PbCrO4 (P21/c)

The starting structure is Materials Project mp-19146.

VASP relaxed the atoms and the lattice in PBE+U, with PBE PAW potentials (O, Cr_pv, Pb_d), a 520 eV cutoff, Gaussian smearing of 0.05 eV, U = 3.7 eV on Cr d and 4×3×3 k-points along the computed cell's own vectors. r2SCAN was run once at that geometry, with no U, from the same starting spins. Its potential for Cr has the 3p shell in the core. The spins are collinear and spin–orbit coupling is left out, so no moment has an orbital part. An atom's moment is the part within a sphere round it, so the atoms' moments needn't add up to the cell's.

Computing times, on virtual CPUs of a shared Intel Xeon server
Method | k-points | Work | Runs | Total CPU time
PBE+U (VASP) | 4×3×3 | 1 cell of 24 atoms, relaxed | 5 | 3.8 h
r2SCAN (VASP) | 4×3×3 | 1 cell of 24 atoms, fixed geometry | 1 | 81 min
A total includes any relaxation, mostly from another method's geometry, and further runs for band edges, spin states, other properties or references, whose cells and meshes can differ.

The PBE+U formation energy is against the pure elements, each relaxed by the same method but with no U on Cr. It includes the fitted corrections of Wang et al. (2021) that the Materials Project uses: −0.687 eV for each O and −1.999 eV for each Cr. In a test on known compounds, such values lay typically 0.05 eV per atom from measured enthalpies, and over 0.18 in one case of ten. It doesn't show whether the crystal is stable against other compounds.

The crystal is monoclinic, P21/c (No. 14), with a = 6.907 Å, b = 7.597 Å, c = 8.853 Å, β = 126.6°. These and the sites are of the conventional cell, and the computed one has 24 atoms.

Element | Site | Position | Spin moment in PBE+U (μB) | Spin moment in r2SCAN (μB)
O | 4e | 0.5931, 0.2914, 0.3878 | 0.00 | 0.00
O | 4e | 0.3491, 0.4048, 0.0376 | 0.00 | 0.00
O | 4e | 0.1842, 0.4868, 0.2466 | 0.00 | 0.00
O | 4e | 0.1459, 0.1552, 0.1260 | 0.00 | 0.00
Cr | 4e | 0.3167, 0.3356, 0.2016 | 0.00 | 0.00
Pb | 4e | 0.1894, 0.8661, 0.2851 | 0.00 | 0.00

Net spin moment of the 24-atom cell: PBE+U gives 0.00 μB, r2SCAN gives 0.00 μB
Formation energy: PBE+U gives −1.742 eV/atom
Volume: PBE+U gives 15.53 Å³ per atom

In PBE+U the state given has no atom with a moment of 0.1 μB or more, and a gap at the computed k-points. Its spins started with sizes of 4 μB on Cr. The crystal was first relaxed from a start with parallel spins, and two other patterns of signs were then tried at that geometry. Both ended with much the same moments as the first. An order that wasn't tried may lie lower. The relaxation kept the symmetry of the atoms and their starting spins. Any distortions of under 0.02 Å were then averaged out.

The measured formation enthalpy is −1.601 eV/atom at 298 K (quoted by Sahu et al., 2010; it is an enthalpy at finite temperature), while PBE+U gives −1.742 eV/atom.